Relaxed structures: AgAl3

Films of AgAl3 with (001) faces were cut to different thicknesses. Each has the bulk's composition, and bare surfaces. Indices refer to the conventional cell of the ordered crystal (C2/m). On the cubic axes of the simpler crystal in which Al and Ag aren't told apart, (001) is of the type {533}. The in-plane lattice was held at the bulk's, and all atoms relaxed.

AgAl3 (C2/m), relaxed in PBEsol (VASP):
{"group": "C2/m", "cell": {"a": 18.519, "b": 2.921, "c": 4.84, "beta": 96.66}, "sites": [["Ag", "4i", 0.184, 0, 0.0733], ["Al", "4i", 0.0605, 0.5, 0.198], ["Al", "4i", 0.0626, 0, 0.6928], ["Al", "4i", 0.1882, 0.5, 0.5749]]}

The (001) surface of AgAl3 (C2/m), 4.8 Å film, relaxed in PBEsol (VASP):
8
Lattice="2.9212 0 0 -1.4606 9.2598 0 0 0 17.0886" pbc="T T F"
Al 1.461 0.403 7.318
Ag 0 2.566 7.334
Al 1.461 7.391 7.26
Al 0 5.134 7.577
Al 1.461 3.567 9.512
Al 0 1.31 9.829
Ag 1.461 6.136 9.755
Al 0 8.298 9.77

The (001) surface of AgAl3 (C2/m), 9.6 Å film, relaxed in PBEsol (VASP):
16
Lattice="2.9212 0 0 -1.4606 9.2598 0 0 0 21.8819" pbc="T T F"
Ag 0 3.068 6.753
Al 1.461 0.842 7.012
Al 1.461 7.798 7.641
Al 0 5.462 8.047
Al 1.461 3.169 8.977
Al 0 0.763 9.426
Al 0 7.629 10.046
Ag 1.461 5.323 10.562
Ag 0 2.82 11.32
Al 1.461 0.514 11.836
Al 1.461 7.379 12.456
Al 0 4.974 12.905
Al 1.461 2.68 13.835
Al 0 0.345 14.241
Al 0 7.301 14.87
Ag 1.461 5.075 15.129

The (001) surface of AgAl3 (C2/m), 14.4 Å film, relaxed in PBEsol (VASP):
24
Lattice="2.9212 0 0 -1.4606 9.2598 0 0 0 26.6752" pbc="T T F"
Ag 0 3.011 6.745
Al 1.461 0.786 6.963
Al 1.461 7.73 7.491
Al 0 5.427 8.019
Al 1.461 3.123 8.97
Al 0 0.691 9.391
Al 0 7.585 9.936
Ag 1.461 5.291 10.573
Ag 0 2.779 11.308
Al 1.461 0.428 11.83
Al 1.461 7.328 12.424
Al 0 4.97 12.976
Al 1.461 2.615 13.699
Al 0 0.256 14.252
Al 0 7.156 14.845
Ag 1.461 4.806 15.367
Ag 0 2.293 16.103
Al 1.461 -0.001 16.739
Al 1.461 6.893 17.284
Al 0 4.461 17.706
Al 1.461 2.157 18.656
Al 1.461 9.114 19.184
Al 0 6.799 19.712
Ag 1.461 4.573 19.93
